Relaxed structures: FeNi5O6

Biaxial strain was applied to FeNi5O6 in the (001) plane. Positive strain is tensile. Indices refer to the conventional cell of the ordered crystal (C2/m). On the cubic axes of the simpler crystal in which Fe and Ni aren't told apart, (001) is of the type {111}. The atoms and the rest of the lattice relaxed, so that the only stress is the imposed one.

FeNi5O6 (C2/m), -1% biaxial strain in the (001) plane, spin-polarized, not the ground state, relaxed in PBE:
{"group": "C2/m", "cell": {"a": 15.421, "b": 2.967, "c": 5.241, "beta": 108.36}, "sites": [["Fe", "2d", 0, 0.5, 0.5], ["Ni", "2a", 0, 0, 0], ["Ni", "4i", 0.1674, 0, 0.5022], ["Ni", "4i", 0.1682, 0.5, 0.0053], ["O", "4i", 0.0821, 0.5, 0.2544], ["O", "4i", 0.0848, 0, 0.7565], ["O", "4i", 0.2495, 0, 0.2508]]}

FeNi5O6 (C2/m), +1% biaxial strain in the (001) plane, spin-polarized, not the ground state, relaxed in PBE:
{"group": "C2/m", "cell": {"a": 15.718, "b": 3.027, "c": 5.149, "beta": 109.03}, "sites": [["Fe", "2d", 0, 0.5, 0.5], ["Ni", "2a", 0, 0, 0], ["Ni", "4i", 0.1679, 0, 0.8334], ["Ni", "4i", 0.1681, 0.5, 0.3315], ["O", "4i", 0.0816, 0.5, 0.9088], ["O", "4i", 0.0843, 0, 0.4126], ["O", "4i", 0.2494, 0, 0.2487]]}

FeNi5O6 (C2/m), +2% biaxial strain in the (001) plane, spin-polarized, not the ground state, relaxed in PBE:
{"group": "C2/m", "cell": {"a": 15.74, "b": 3.057, "c": 5.104, "beta": 108.04}, "sites": [["Fe", "2d", 0, 0.5, 0.5], ["Ni", "2a", 0, 0, 0], ["Ni", "4i", 0.168, 0.5, 0.3317], ["Ni", "4i", 0.1681, 0, 0.8338], ["O", "4i", 0.0814, 0.5, 0.9081], ["O", "4i", 0.084, 0, 0.4122], ["O", "4i", 0.2494, 0, 0.2489]]}

FeNi5O6 (C2/m), +2% biaxial strain in the (001) plane, other dimensions held, spin-polarized, not the ground state, relaxed in PBE:
{"group": "C2/m", "cell": {"a": 15.889, "b": 3.057, "c": 5.206, "beta": 109.12}, "sites": [["Fe", "2d", 0, 0.5, 0.5], ["Ni", "2a", 0, 0, 0], ["Ni", "4i", 0.168, 0, 0.5027], ["Ni", "4i", 0.1681, 0.5, 0.0045], ["O", "4i", 0.0812, 0.5, 0.2558], ["O", "4i", 0.0842, 0, 0.756], ["O", "4i", 0.2492, 0, 0.2501]]}
